Relaxed structures: YScAlN3

Films of YScAlN3 with (11-20) faces were cut to different thicknesses. Each has the bulk's composition, and bare surfaces. The in-plane lattice was held at the bulk's, and all atoms relaxed.

The (11-20) surface of YScAlN3 (P3m1), 4.8 Å film, relaxed in PBEsol (VASP):
18
Lattice="7.7042 0 0 0 5.5082 0 0 0 16.1802" pbc="T T F"
Y 5.066 4.31 6.361
N 6.887 1.32 6.545
N 3.749 2.598 6.517
Sc 2.318 0.88 6.573
N 1.114 4.533 6.655
Al 0.096 2.917 6.811
Al 0.029 0.101 8.09
Y 5.222 1.658 8.09
N 1.317 1.839 8.09
Sc 2.533 3.606 8.09
N 6.46 3.885 8.09
N 3.761 5.369 8.09
Al 0.096 2.917 9.369
N 1.114 4.533 9.525
Sc 2.318 0.88 9.607
N 6.887 1.32 9.635
N 3.749 2.598 9.663
Y 5.066 4.31 9.819

The (11-20) surface of YScAlN3 (P3m1), 6.4 Å film, relaxed in PBEsol (VASP):
24
Lattice="7.7042 0 0 0 5.5082 0 0 0 17.7702" pbc="T T F"
Y 5.079 4.472 6.268
N 6.755 1.221 6.535
Sc 2.474 0.968 6.585
N 3.743 2.681 6.553
N 1.151 4.39 6.612
Al 0.061 2.792 6.997
Al 0.015 5.505 7.571
N 3.805 5.451 7.819
N 6.449 3.895 7.859
N 1.294 1.721 8.041
Y 5.204 1.801 8.009
Sc 2.491 3.66 7.985
N 1.294 4.475 9.729
Sc 2.491 0.906 9.785
Y 5.204 4.555 9.761
N 6.449 1.141 9.911
N 3.805 2.697 9.952
Al 0.015 2.75 10.199
Al 0.061 0.038 10.773
N 1.151 1.636 11.158
Sc 2.474 3.722 11.185
N 6.755 3.975 11.235
N 3.743 5.436 11.217
Y 5.079 1.718 11.502

The (11-20) surface of YScAlN3 (P3m1), 8.0 Å film, relaxed in PBEsol (VASP):
30
Lattice="7.7042 0 0 0 5.5082 0 0 0 19.3603" pbc="T T F"
Y 5.011 4.431 6.246
N 3.704 2.69 6.472
Sc 2.209 0.876 6.619
N 6.979 1.262 6.593
N 1.137 4.516 6.722
Al 0.083 2.911 6.943
Y 5.212 1.765 7.9
N 6.412 3.873 7.87
N 3.74 5.455 7.896
Sc 2.545 3.636 8.045
Al 7.694 5.505 8.05
N 1.296 1.841 8.216
Sc 2.55 0.879 9.68
N 6.691 0.967 9.68
Al 0.244 2.578 9.68
N 3.868 2.687 9.68
N 1.092 4.474 9.68
Y 5.223 4.53 9.68
N 1.296 1.841 11.144
Sc 2.545 3.636 11.316
Al 7.694 5.505 11.311
Y 5.212 1.765 11.461
N 6.412 3.873 11.49
N 3.74 5.455 11.465
Al 0.083 2.911 12.418
N 1.137 4.516 12.638
Sc 2.209 0.876 12.741
N 6.979 1.262 12.767
N 3.704 2.69 12.889
Y 5.011 4.431 13.115

The (11-20) surface of YScAlN3 (P3m1), 9.5 Å film, relaxed in PBEsol (VASP):
36
Lattice="7.7042 0 0 0 5.5082 0 0 0 20.9504" pbc="T T F"
Y 4.909 4.446 6.18
N 6.894 1.356 6.518
N 3.635 2.674 6.467
Sc 2.23 0.937 6.651
N 1.108 4.564 6.768
Al 0.046 2.956 6.988
N 6.335 3.954 7.734
Al 7.592 0.126 7.828
Y 5.159 1.79 7.841
N 3.733 5.462 7.836
Sc 2.494 3.656 8.057
N 1.238 1.857 8.216
Y 5.3 4.515 9.648
Sc 2.61 0.83 9.708
N 6.736 0.878 9.662
N 3.885 2.675 9.723
N 1.323 4.363 9.774
Al 0.258 2.535 9.93
Al 0.258 5.289 11.02
N 1.323 1.609 11.176
Sc 2.61 3.584 11.242
N 3.885 5.429 11.227
Y 5.3 1.761 11.303
N 6.736 3.632 11.289
N 1.238 4.611 12.734
Sc 2.494 0.902 12.894
N 3.733 2.708 13.115
Al 7.592 2.88 13.123
Y 5.159 4.544 13.109
N 6.335 1.199 13.217
Al 0.046 0.202 13.963
N 1.108 1.81 14.182
Sc 2.23 3.691 14.299
N 6.894 4.11 14.432
N 3.635 5.429 14.483
Y 4.909 1.692 14.771
